Relaxed structures: ZnIn11As10Sb2

A second Zn atom was put on In sites at different distances from the first, in Zn-doped In6As5Sb. All runs used one cell of 24 atoms, in which the atoms and the lattice relaxed.

ZnIn11As10Sb2 (Fmm2), spin-polarized, relaxed in r2SCAN:
{"group": "Fmm2", "cell": {"a": 8.652, "b": 8.701, "c": 36.933}, "sites": [["As", "8c", 0, 0.2384, 0.0032], ["As", "8c", 0, 0.2485, 0.6606], ["As", "8c", 0, 0.2492, 0.8384], ["As", "8d", 0.2383, 0, 0.078], ["As", "8d", 0.2488, 0, 0.4208], ["In", "4a", 0, 0, 0.2006], ["In", "4a", 0, 0, 0.3797], ["In", "4a", 0, 0, 0.5402], ["In", "4a", 0, 0, 0.7015], ["In", "4a", 0, 0, 0.8804], ["In", "8b", 0.25, 0.25, 0.118], ["In", "8b", 0.25, 0.25, 0.2973], ["In", "8b", 0.25, 0.25, 0.4626], ["Sb", "8d", 0.2488, 0, 0.2498], ["Zn", "4a", 0, 0, 0.0403]]}

ZnIn11As10Sb2 (Fmm2), spin-polarized, relaxed in PBEsol:
{"group": "Fmm2", "cell": {"a": 8.623, "b": 8.67, "c": 36.715}, "sites": [["As", "8c", 0, 0.2377, 0.0035], ["As", "8c", 0, 0.2485, 0.6606], ["As", "8c", 0, 0.2492, 0.8383], ["As", "8d", 0.2376, 0, 0.0778], ["As", "8d", 0.2487, 0, 0.4209], ["In", "4a", 0, 0, 0.2006], ["In", "4a", 0, 0, 0.3796], ["In", "4a", 0, 0, 0.5403], ["In", "4a", 0, 0, 0.7016], ["In", "4a", 0, 0, 0.8804], ["In", "8b", 0.25, 0.25, 0.118], ["In", "8b", 0.25, 0.25, 0.2972], ["In", "8b", 0.25, 0.25, 0.4626], ["Sb", "8d", 0.2487, 0, 0.2497], ["Zn", "4a", 0, 0, 0.0403]]}

ZnIn11As10Sb2 (Fmm2), spin-polarized, relaxed in r2SCAN+rVV10:
{"group": "Fmm2", "cell": {"a": 8.611, "b": 8.662, "c": 36.762}, "sites": [["As", "8c", 0, 0.2382, 0.0033], ["As", "8c", 0, 0.2483, 0.6606], ["As", "8c", 0, 0.2491, 0.8384], ["As", "8d", 0.238, 0, 0.0779], ["As", "8d", 0.2487, 0, 0.4208], ["In", "4a", 0, 0, 0.2004], ["In", "4a", 0, 0, 0.3797], ["In", "4a", 0, 0, 0.5402], ["In", "4a", 0, 0, 0.7015], ["In", "4a", 0, 0, 0.8805], ["In", "8b", 0.25, 0.25, 0.1179], ["In", "8b", 0.25, 0.25, 0.2973], ["In", "8b", 0.25, 0.25, 0.4626], ["Sb", "8d", 0.2485, 0, 0.2498], ["Zn", "4a", 0, 0, 0.0403]]}

ZnIn5As5Sb (Fmm2), middle pair, relaxed in r2SCAN:
{"group": "Fmm2", "cell": {"a": 8.552, "b": 8.678, "c": 36.69}, "sites": [["As", "8c", 0, 0.2379, 0.4234], ["As", "8c", 0, 0.2388, 0.5822], ["As", "8d", 0.2378, 0, 0.6584], ["As", "8d", 0.2388, 0, 0.499], ["As", "8d", 0.2477, 0, 0.8396], ["In", "4a", 0, 0, 0.1188], ["In", "4a", 0, 0, 0.2985], ["In", "4a", 0, 0, 0.7969], ["In", "4a", 0, 0, 0.9608], ["In", "8b", 0.25, 0.25, 0.0399], ["In", "8b", 0.25, 0.25, 0.1986], ["In", "8b", 0.25, 0.25, 0.3819], ["Sb", "8c", 0, 0.2474, 0.2496], ["Zn", "4a", 0, 0, 0.4612], ["Zn", "4a", 0, 0, 0.6187]]}

ZnIn5As5Sb (Fmm2), middle pair, relaxed in PBEsol:
{"group": "Fmm2", "cell": {"a": 8.507, "b": 8.645, "c": 36.504}, "sites": [["As", "8c", 0, 0.2371, 0.4236], ["As", "8c", 0, 0.2383, 0.5824], ["As", "8d", 0.2368, 0, 0.6583], ["As", "8d", 0.2381, 0, 0.4989], ["As", "8d", 0.2472, 0, 0.8396], ["In", "4a", 0, 0, 0.1189], ["In", "4a", 0, 0, 0.2986], ["In", "4a", 0, 0, 0.7966], ["In", "4a", 0, 0, 0.9607], ["In", "8b", 0.25, 0.25, 0.0399], ["In", "8b", 0.25, 0.25, 0.1986], ["In", "8b", 0.25, 0.25, 0.3819], ["Sb", "8c", 0, 0.2469, 0.2495], ["Zn", "4a", 0, 0, 0.4612], ["Zn", "4a", 0, 0, 0.6187]]}

ZnIn5As5Sb (Fmm2), middle pair, relaxed in r2SCAN+rVV10:
{"group": "Fmm2", "cell": {"a": 8.512, "b": 8.64, "c": 36.511}, "sites": [["As", "8c", 0, 0.2375, 0.4235], ["As", "8c", 0, 0.2386, 0.5823], ["As", "8d", 0.2374, 0, 0.6583], ["As", "8d", 0.2386, 0, 0.499], ["As", "8d", 0.2474, 0, 0.8396], ["In", "4a", 0, 0, 0.1188], ["In", "4a", 0, 0, 0.2986], ["In", "4a", 0, 0, 0.7967], ["In", "4a", 0, 0, 0.9608], ["In", "8b", 0.25, 0.25, 0.0399], ["In", "8b", 0.25, 0.25, 0.1986], ["In", "8b", 0.25, 0.25, 0.3819], ["Sb", "8c", 0, 0.2471, 0.2495], ["Zn", "4a", 0, 0, 0.4612], ["Zn", "4a", 0, 0, 0.6187]]}

ZnIn5As5Sb (Fmm2), far pair, relaxed in r2SCAN:
{"group": "Fmm2", "cell": {"a": 8.551, "b": 8.678, "c": 36.689}, "sites": [["As", "8c", 0, 0.2367, 0.0822], ["As", "8c", 0, 0.2389, 0.4234], ["As", "8d", 0.2367, 0, 0.499], ["As", "8d", 0.2391, 0, 0.1584], ["As", "8d", 0.2496, 0, 0.8396], ["In", "4a", 0, 0, 0.2976], ["In", "4a", 0, 0, 0.6182], ["In", "4a", 0, 0, 0.7977], ["In", "4a", 0, 0, 0.9613], ["In", "8b", 0.25, 0.25, 0.0399], ["In", "8b", 0.25, 0.25, 0.1986], ["In", "8b", 0.25, 0.25, 0.3819], ["Sb", "8c", 0, 0.2493, 0.7496], ["Zn", "4a", 0, 0, 0.1193], ["Zn", "4a", 0, 0, 0.4606]]}

ZnIn5As5Sb (Fmm2), far pair, relaxed in PBEsol:
{"group": "Fmm2", "cell": {"a": 8.507, "b": 8.643, "c": 36.508}, "sites": [["As", "8c", 0, 0.236, 0.0823], ["As", "8c", 0, 0.2384, 0.4236], ["As", "8d", 0.2359, 0, 0.4989], ["As", "8d", 0.2384, 0, 0.1582], ["As", "8d", 0.2496, 0, 0.8396], ["In", "4a", 0, 0, 0.2975], ["In", "4a", 0, 0, 0.6182], ["In", "4a", 0, 0, 0.7976], ["In", "4a", 0, 0, 0.9614], ["In", "8b", 0.25, 0.25, 0.0399], ["In", "8b", 0.25, 0.25, 0.1986], ["In", "8b", 0.25, 0.25, 0.3819], ["Sb", "8c", 0, 0.2492, 0.7495], ["Zn", "4a", 0, 0, 0.1194], ["Zn", "4a", 0, 0, 0.4605]]}

ZnIn5As5Sb (Fmm2), far pair, relaxed in r2SCAN+rVV10:
{"group": "Fmm2", "cell": {"a": 8.511, "b": 8.639, "c": 36.507}, "sites": [["As", "8c", 0, 0.2364, 0.0822], ["As", "8c", 0, 0.2388, 0.4235], ["As", "8d", 0.2363, 0, 0.499], ["As", "8d", 0.2389, 0, 0.1583], ["As", "8d", 0.2496, 0, 0.8396], ["In", "4a", 0, 0, 0.2976], ["In", "4a", 0, 0, 0.6182], ["In", "4a", 0, 0, 0.7977], ["In", "4a", 0, 0, 0.9614], ["In", "8b", 0.25, 0.25, 0.0399], ["In", "8b", 0.25, 0.25, 0.1986], ["In", "8b", 0.25, 0.25, 0.3819], ["Sb", "8c", 0, 0.2493, 0.7495], ["Zn", "4a", 0, 0, 0.1194], ["Zn", "4a", 0, 0, 0.4606]]}
